Relaxed structures: Hg8SeTe7

The amount of Ga in Hg8SeTe7 was varied, by putting it in place of one Hg atom (next to 1 Se and 3 Te) in cells of 32 and 16 atoms. In each cell the atoms and the lattice relaxed.

Hg8SeTe7 (P-42m), relaxed in r2SCAN+SOC (our DFT code):
{"group": "P-42m", "cell": {"a": 6.503, "c": 13.001}, "sites": [["Hg", "4n", 0.2413, 0.2413, 0.1189], ["Hg", "4n", 0.251, 0.251, 0.6272], ["Se", "1a", 0, 0, 0], ["Te", "1b", 0.5, 0.5, 0.5], ["Te", "1c", 0, 0, 0.5], ["Te", "1d", 0.5, 0.5, 0], ["Te", "4m", 0, 0.5, 0.2458]]}

Hg8SeTe7 (P-42m), relaxed in LDA (CP2K):
{"group": "P-42m", "cell": {"a": 6.429, "c": 12.845}, "sites": [["Hg", "4n", 0.2407, 0.2407, 0.1185], ["Hg", "4n", 0.251, 0.251, 0.6273], ["Se", "1a", 0, 0, 0], ["Te", "1b", 0.5, 0.5, 0.5], ["Te", "1c", 0, 0, 0.5], ["Te", "1d", 0.5, 0.5, 0], ["Te", "4m", 0, 0.5, 0.2456]]}

Ga substituting for Hg (next to 1 Se and 3 Te) in Hg8SeTe7 (P-42m), 6.25% Ga, relaxed in r2SCAN (our DFT code):
32
Lattice="6.5411 6.5411 -0.0047 -6.5232 6.5232 0 -0.0136 -6.5368 12.9873" pbc="T T T"
Se 0.014 6.538 -0.003
Hg -1.644 1.524 1.544
Hg -4.999 4.88 1.544
Hg 1.631 4.988 1.53
Hg -1.535 8.154 1.53
Te 0.037 3.223 3.092
Te -3.3 6.56 3.092
Te 3.291 6.5 3.248
Te -0.023 9.814 3.248
Hg -1.619 4.905 4.67
Hg 1.644 1.644 4.828
Hg 1.653 8.176 4.858
Hg 4.904 4.904 5.002
Te -3.22 3.303 6.433
Te -0.02 6.503 6.445
Te 0.043 0.043 6.562
Te 3.23 3.23 6.564
Hg 1.682 -1.678 8.149
Hg -1.678 1.682 8.149
Hg 4.932 1.603 8.158
Hg 1.603 4.932 8.158
Te 0.004 -3.266 9.791
Te -3.266 0.004 9.791
Te 3.352 -0.081 9.892
Te -0.081 3.352 9.892
Hg -1.562 -1.562 11.424
Hg -4.986 1.537 11.437
Hg 1.582 1.582 11.492
Ga -1.569 4.954 11.466
Te -3.186 3.338 12.879
Se -0.122 6.402 12.875
Te -3.259 -3.259 12.97

Ga substituting for Hg (next to 1 Se and 3 Te) in Hg8SeTe7 (P-42m), 6.25% Ga, relaxed in PBEsol (our DFT code):
32
Lattice="6.4784 6.4784 0.0082 -6.461 6.461 0 -0.0005 -6.4615 12.8508" pbc="T T T"
Hg -1.601 1.524 1.524
Hg -4.937 4.86 1.524
Hg 1.609 4.937 1.521
Hg -1.524 8.07 1.521
Te 0.034 3.203 3.088
Te -3.258 6.495 3.088
Te 3.259 6.447 3.209
Te -0.014 9.72 3.209
Hg -1.597 4.864 4.668
Hg 1.635 1.635 4.791
Hg 1.64 8.101 4.808
Hg 4.858 4.858 4.922
Te -3.195 3.266 6.375
Te -0.008 6.453 6.399
Te 0.035 0.035 6.48
Te 3.211 3.211 6.496
Hg 1.667 -1.643 8.066
Hg 4.885 1.602 8.087
Hg -1.643 1.667 8.066
Hg 1.602 4.885 8.087
Te 0.009 -3.226 9.69
Te -3.226 0.009 9.69
Te 3.311 -0.065 9.78
Te -0.065 3.311 9.78
Hg -1.542 -1.542 11.316
Hg -4.918 1.543 11.32
Hg 1.577 1.577 11.362
Ga -1.541 4.92 11.357
Te -3.223 -3.223 12.838
Te -3.16 3.301 12.763
Se -0.083 6.378 12.769
Se 0.011 0.011 12.852

Ga substituting for Hg (next to 1 Se and 3 Te) in Hg8SeTe7 (P-42m), 6.25% Ga, relaxed in N12 (VASP):
32
Lattice="6.5331 6.5331 -0.0041 -6.5177 6.5177 0 -0.0117 -6.5294 12.9777" pbc="T T T"
Se 0.009 6.527 0.011
Hg -1.629 1.538 1.546
Hg -4.98 4.888 1.546
Hg 1.638 4.967 1.534
Hg -1.551 8.155 1.534
Te 0.036 3.227 3.107
Te -3.291 6.553 3.107
Te 3.288 6.501 3.236
Te -0.017 9.806 3.236
Hg -1.618 4.899 4.702
Hg 1.638 1.638 4.832
Hg 1.651 8.169 4.846
Hg 4.899 4.899 4.969
Te -3.225 3.293 6.438
Te -0.012 6.505 6.447
Te 3.232 3.232 6.549
Te 0.036 0.036 6.556
Hg 1.68 -1.669 8.147
Hg 4.919 1.604 8.148
Hg -1.669 1.68 8.147
Hg 1.604 4.919 8.148
Te -0.007 -3.255 9.78
Te -3.255 -0.007 9.78
Te 3.348 -0.079 9.885
Te -0.079 3.348 9.885
Hg -1.567 -1.567 11.434
Hg -4.982 1.536 11.381
Hg 1.572 1.572 11.489
Ga -1.57 4.948 11.451
Te -3.187 3.331 12.859
Se -0.122 6.395 12.859
Te -3.261 -3.261 12.965

Ga substituting for Hg (next to 1 Se and 3 Te) in Hg8SeTe7 (P-42m), 6.25% Ga, relaxed in r2SCAN+SOC (our DFT code):
32
Lattice="6.5272 6.5272 -0.0034 -6.4932 6.4932 0 -0.0203 -6.5136 12.9355" pbc="T T T"
Hg -1.632 1.533 1.542
Hg -4.961 4.861 1.542
Hg 1.625 4.972 1.522
Hg -1.521 8.118 1.522
Te 0.041 3.219 3.09
Te -3.275 6.534 3.09
Te 3.281 6.491 3.224
Te -0.003 9.774 3.224
Hg -1.606 4.887 4.671
Hg 1.639 1.639 4.818
Hg 1.653 8.146 4.848
Hg 4.89 4.89 4.952
Te -3.209 3.284 6.409
Te -0.011 6.483 6.429
Te 0.033 0.033 6.52
Te 3.23 3.23 6.528
Hg 1.672 -1.661 8.116
Hg 4.916 1.616 8.133
Hg -1.661 1.672 8.116
Hg 1.616 4.916 8.133
Te 0.014 -3.261 9.751
Te 3.334 -0.067 9.842
Te -3.261 0.014 9.751
Te -0.067 3.334 9.842
Hg -1.561 -1.561 11.353
Hg -4.973 1.52 11.432
Hg 1.575 1.575 11.449
Ga -1.555 4.938 11.428
Te -3.178 3.315 12.834
Se -0.106 6.388 12.844
Te -3.25 -3.25 12.908
Se -0.005 -0.005 12.924

Ga substituting for Hg (next to 1 Se and 3 Te) in Hg8SeTe7 (P-42m), 6.25% Ga, relaxed in HSE06 (our DFT code):
32
Lattice="6.5485 6.5485 -0.001 -6.4916 6.4916 0 -0.0294 -6.521 12.9909" pbc="T T T"
Hg 1.636 4.977 1.536
Hg -1.515 8.128 1.536
Hg -1.62 1.531 1.558
Hg -4.96 4.872 1.558
Te 0.042 3.233 3.109
Te -3.259 6.534 3.109
Te 3.297 6.506 3.232
Te 0.014 9.788 3.232
Hg -1.606 4.885 4.725
Hg 1.647 1.647 4.836
Hg 1.673 8.165 4.864
Hg 4.907 4.907 4.971
Te -3.215 3.277 6.443
Te 0.035 0.035 6.54
Te 3.242 3.242 6.55
Te 0.006 6.497 6.454
Hg 1.668 -1.655 8.156
Hg 4.924 1.626 8.168
Hg -1.655 1.668 8.156
Hg 1.626 4.924 8.168
Te -0.005 -3.257 9.78
Te -3.257 -0.005 9.78
Te 3.341 -0.063 9.885
Te -0.063 3.341 9.885
Hg -1.57 -1.57 11.425
Hg -4.96 1.531 11.444
Hg 1.585 1.585 11.513
Ga -1.546 4.946 11.485
Te -3.176 3.316 12.881
Se -0.082 6.409 12.886
Te -3.261 -3.261 12.974
Se -0.003 -0.003 12.981

Ga substituting for Hg (next to 1 Se and 3 Te) in Hg8SeTe7 (P-42m), 6.25% Ga, relaxed in LDA (CP2K):
32
Lattice="6.4517 6.4517 0.0077 -6.4163 6.4163 0 -0.01 -6.4263 12.7674" pbc="T T T"
Hg -1.574 1.508 1.508
Hg -4.908 4.842 1.508
Hg 1.607 4.919 1.499
Hg -1.497 8.023 1.499
Te 0.042 3.191 3.062
Te -3.226 6.459 3.062
Te 3.248 6.423 3.18
Te 0.007 9.665 3.18
Hg -1.585 4.831 4.637
Hg 1.628 1.628 4.762
Hg 1.64 8.056 4.785
Hg 4.828 4.828 4.876
Te -3.172 3.244 6.332
Te 0.029 0.029 6.424
Te -0.002 6.414 6.357
Te 3.198 3.198 6.455
Hg 1.657 -1.622 8.016
Hg 4.862 1.601 8.047
Hg -1.622 1.657 8.016
Hg 1.601 4.862 8.047
Te 0.019 -3.213 9.627
Te -3.213 0.019 9.627
Te 3.288 -0.055 9.717
Te -0.055 3.288 9.717
Hg -1.539 -1.539 11.229
Hg -4.9 1.517 11.29
Hg 1.566 1.566 11.302
Ga -1.534 4.882 11.29
Te -3.148 3.268 12.676
Se -0.073 6.344 12.689
Te -3.207 -3.207 12.757
Se 0.003 0.003 12.761

Ga substituting for Hg (next to 1 Se and 3 Te) in Hg8SeTe7 (P-42m), 12.5% Ga, relaxed in r2SCAN (our DFT code):
16
Lattice="0.0074 -6.5349 0.0099 6.5349 -0.0074 -0.0099 -0.0199 -0.0199 12.9265" pbc="T T T"
Hg 4.92 -4.965 1.507
Hg 1.577 -1.622 1.507
Te 3.243 -6.539 3.156
Te 0.004 -3.299 3.156
Hg 1.641 -4.902 4.836
Hg 4.91 -1.632 4.792
Te 0.016 -6.526 6.516
Te 3.271 -3.272 6.485
Hg 4.89 -4.898 8.131
Hg 1.644 -1.652 8.131
Te 6.448 -3.178 9.853
Te 3.364 -0.094 9.853
Hg 1.535 -5.008 11.381
Ga 4.959 -1.583 11.41
Te 3.341 -3.201 12.806
Se 6.396 -0.146 12.818

Ga substituting for Hg (next to 1 Se and 3 Te) in Hg8SeTe7 (P-42m), 12.5% Ga, relaxed in PBEsol (our DFT code):
16
Lattice="-0.0112 -6.4647 0.008 6.4647 0.0112 -0.008 -0.0161 -0.0161 12.821" pbc="T T T"
Hg 4.862 -4.901 1.499
Hg 1.553 -1.591 1.499
Te 6.454 -3.244 3.117
Te 3.21 0 3.117
Hg 1.611 -4.842 4.787
Hg 4.847 -1.606 4.776
Te 0 -6.454 6.449
Te 3.222 -3.232 6.43
Hg 4.826 -4.836 8.07
Hg 1.618 -1.627 8.07
Te 6.381 -3.141 9.755
Te 3.312 -0.073 9.755
Hg 1.519 -4.935 11.301
Ga 4.904 -1.55 11.322
Te 3.286 -3.168 12.708
Se 6.355 -0.098 12.716

Ga substituting for Hg (next to 1 Se and 3 Te) in Hg8SeTe7 (P-42m), 12.5% Ga, relaxed in N12 (VASP):
16
Lattice="-0.0001 -6.519 0.0083 6.519 0.0001 -0.0083 -0.0165 -0.0165 12.9381" pbc="T T T"
Hg 4.899 -4.939 1.517
Hg 1.579 -1.619 1.517
Te 3.234 -6.521 3.158
Te -0.002 -3.285 3.158
Hg 1.631 -4.888 4.832
Hg 4.892 -1.626 4.817
Te 0.011 -6.507 6.518
Te 3.253 -3.266 6.493
Hg 4.871 -4.885 8.141
Hg 1.634 -1.647 8.141
Te 6.422 -3.162 9.858
Te 3.357 -0.097 9.858
Hg 1.542 -4.977 11.372
Ga 4.953 -1.566 11.427
Te 3.335 -3.183 12.814
Se 6.389 -0.129 12.823

Ga substituting for Hg (next to 1 Se and 3 Te) in Hg8SeTe7 (P-42m), 12.5% Ga, relaxed in r2SCAN+SOC (our DFT code):
16
Lattice="-0.0055 -6.5096 0.009 6.5096 0.0055 -0.009 -0.0179 -0.0179 12.8951" pbc="T T T"
Hg 4.893 -4.932 1.511
Hg 1.572 -1.611 1.511
Te 3.225 -6.511 3.143
Te -0.006 -3.279 3.143
Hg 1.625 -4.879 4.816
Hg 4.886 -1.618 4.801
Te 0.006 -6.498 6.494
Te 3.247 -3.257 6.467
Hg 4.863 -4.87 8.113
Hg 1.634 -1.642 8.113
Te 6.423 -3.16 9.819
Te 3.344 -0.081 9.819
Hg 1.521 -4.983 11.353
Ga 4.941 -1.563 11.389
Te 3.315 -3.189 12.775
Se 6.383 -0.121 12.789

Ga substituting for Hg (next to 1 Se and 3 Te) in Hg8SeTe7 (P-42m), 12.5% Ga, relaxed in HSE06 (our DFT code):
16
Lattice="0.0026 -6.525 0.0066 6.525 -0.0026 -0.0066 -0.0133 -0.0133 12.9367" pbc="T T T"
Hg 4.917 -4.95 1.517
Hg 1.577 -1.61 1.517
Te 3.241 -6.526 3.159
Te 0.001 -3.286 3.159
Hg 1.638 -4.89 4.831
Hg 4.897 -1.63 4.808
Te 0.012 -6.515 6.51
Te 3.261 -3.267 6.492
Hg 4.88 -4.892 8.134
Hg 1.636 -1.648 8.134
Te 6.439 -3.176 9.852
Te 3.352 -0.089 9.852
Hg 1.549 -4.979 11.385
Ga 4.958 -1.57 11.425
Te 3.334 -3.193 12.827
Se 6.408 -0.12 12.832

Ga substituting for Hg (next to 1 Se and 3 Te) in Hg8SeTe7 (P-42m), 12.5% Ga, relaxed in LDA (CP2K):
16
Lattice="-0.0159 -6.4312 0.0064 6.4312 0.0159 -0.0064 -0.0129 -0.0129 12.7299" pbc="T T T"
Hg 4.852 -4.879 1.473
Hg 1.536 -1.563 1.473
Te 3.179 -6.423 3.099
Te -0.007 -3.236 3.099
Hg 4.815 -1.6 4.729
Hg 1.602 -4.813 4.756
Te -0.01 -6.426 6.392
Te 3.206 -3.209 6.386
Hg 4.807 -4.806 8.02
Hg 1.61 -1.608 8.02
Te 6.358 -3.126 9.688
Te 3.289 -0.057 9.688
Ga 4.871 -1.544 11.239
Hg 1.508 -4.908 11.257
Te 3.263 -3.153 12.626
Se 6.328 -0.088 12.626
